Crystal record: ScGa2BP4 (Pm)

ScGa2BP4 was modelled from InGa2BN4 (Pm; itself made from GaN by substitution) by replacing In by Sc, then replacing N by P.

Method
PBE: plane-wave DFT (VASP), gave the structure

Computing times, on virtual CPUs of a shared server
Method | k-points | One run
PBE (VASP) | 4×7×4 | 2.7 min on 1 CPU
One run is the wall time to compute the 8-atom cell from scratch, at fixed geometry with those k-points, plus any analysis of its bands, orbitals and charges, which differs between methods.

The formation energy's elemental references include orthorhombic P.

Structure
The crystal is monoclinic, Pm (No. 6), with a = 6.344 Å, b = 3.709 Å, c = 6.654 Å, β = 90.1°. Its sites are B 1b (0.498, 1/2, 0.825); P 1b (0.182, 1/2, 0.829), 1a (0.612, 0, 0.689), 1a (0.125, 0, 0.367), 1b (0.595, 1/2, 0.116); Ga 1a (0.999, 0, 0.694), 1a (0.494, 0, 0.325); Sc 1b (0.995, 1/2, 0.156). Sc has 4 P at 2.46 to 2.55 Å; Ga has 4 P at 2.32 to 2.53 Å; B has 4 P at 2.00 to 2.19 Å.

Properties
Property | PBE
Band gap (eV) | 0.68
Formation energy (eV/atom) | −0.298
Volume per atom (Å³) | 19.57
Harmonic-mean hole mass (m_e) | 0.70

In PBE the gap is indirect; the valence edge is mainly P p and Sc d; the conduction edge is mainly Sc d and Ga s. The machine-learned potential SevenNet-0 has no result, as it relaxes the crystal to another structure.